Au4Ag7Sb (C2/m)

The starting structure is a calculated one from the Alexandria database (agm006077097).

How was it computed?
r2SCAN: meta-GGA DFT (our DFT code), gave the structure
PBEsol: plane-wave DFT (our DFT code), relaxed for itself
PET-OMAD-S: machine-learned potential, relaxed for itself
r2SCAN+D3(BJ): meta-GGA DFT (our DFT code), relaxed for itself

Computing times, on virtual CPUs of a shared AMD EPYC server
Method | k-points | One run
r2SCAN (our DFT code) | 8×8×3 | 92 s on 2 CPUs
r2SCAN (VASP) | 8×8×3 | not given
PBEsol (our DFT code) | 8×8×3 | 1.7 min on 1 CPU
MS1 (VASP) | 8×8×3 | not given
r2SCAN+D3(BJ) (our DFT code) | 8×8×3 | 88 s on 1 CPU
HSE06 (our DFT code) | 8×8×3 | 2.3 min on 12 CPUs
PET-OMAD-S | n/a | under 1 s on 1 CPU
One run is the wall time to compute the 12-atom cell from scratch, at fixed geometry with those k-points, plus any analysis of its bands, orbitals and charges, which differs between methods.

The density of states is a broadened average over interpolated bands, and can be 20% or more from the value at the Fermi level itself.

What does the calculation predict?
Property | r2SCAN | PBEsol | PET-OMAD-S | r2SCAN+D3(BJ)
Formation energy (eV/atom) | −0.031 | −0.031 | −0.018 | −0.034
Volume per atom (Å³) | 18.04 | 17.38 | 17.38 | 17.63
Bulk modulus (GPa) | n/a | 127 | 118 | n/a
Density of states within 0.4 eV of E_F (states/eV per atom) | 0.25 | 0.26 | n/a | 0.24
Highest phonon at Γ (cm⁻¹) | n/a | 160 | 155 | n/a

It has no band gap in r2SCAN. It has none in HSE06 either.

What is known of its stability?
At 0 K, PBEsol finds no imaginary vibration at the zone centre.

Where are the atoms?
Monoclinic, C2/m (No. 12), with a = 9.291 Å, b = 4.167 Å, c = 11.872 Å, β = 109.6°
Ag 2a (0, 0, 0), 4i (0.000, 0, 0.2420), 4i (0.332, 0, 0.5911), 4i (0.665, 0, 0.1619)
Sb 2c (0, 0, 1/2)
Au 4i (0.332, 0, 0.3240), 4i (0.332, 0, 0.0806)